Computed properties of Co3Cu2 (Immm)

The starting structure is that of Co (Fm-3m), with 2/5 of the Co replaced by Cu in one ordered arrangement.

We optimised the atoms and lattice with plane-wave LDA in VASP, keeping the symmetry. For comparison we relaxed it with the machine-learned potential MACE-MPA-0.

Computing times, on virtual CPUs of a shared server
Method | k-points | One run
LDA (VASP) | 14×14×14 | 3 min on 8 CPUs
MACE-MPA-0 | n/a | under 1 s on 1 CPU
One run is the wall time to compute the 5-atom cell from scratch, at fixed geometry with those k-points, plus any analysis of its bands, orbitals and charges, which differs between methods.

The density of states is a broadened average over interpolated bands, and can be 20% or more from the value at the Fermi level itself. Bulk Co3Cu2 was computed with parallel spins. At its relaxed geometry under LDA, one antiparallel start ends about 145 meV per magnetic atom higher, and no other order was tried. The k-mesh alone can make changes of about 3% in the density of states, so its trend here is hardly resolved.

The crystal is orthorhombic (Immm). Its primitive cell in extended XYZ format, in Å:
5
Lattice="-2.4348 0 0 0 3.5128 0 1.2174 -1.7564 -6.0586" pbc="T T T"
Co 0 0 0
Co -1.217 1.756 -3.616
Co 0 0 -2.443
Cu 0 0 -4.849
Cu -1.217 1.756 -1.209

At 0 K, MACE-MPA-0 finds no imaginary vibration in a supercell of 80 atoms. In LDA it is unstable against its elements.

Property | LDA | MACE-MPA-0
Formation energy (eV/atom) | 0.147 | 0.145
Spin moment per atom (μB) | 0.87 | n/a
Volume per atom (Å³) | 10.36 | 11.33
Bulk modulus (GPa) | n/a | 169
Density of states at E_F (states/eV per atom) | 1.07 | n/a

It has no band gap in LDA, and the states at the Fermi level are mainly Co d.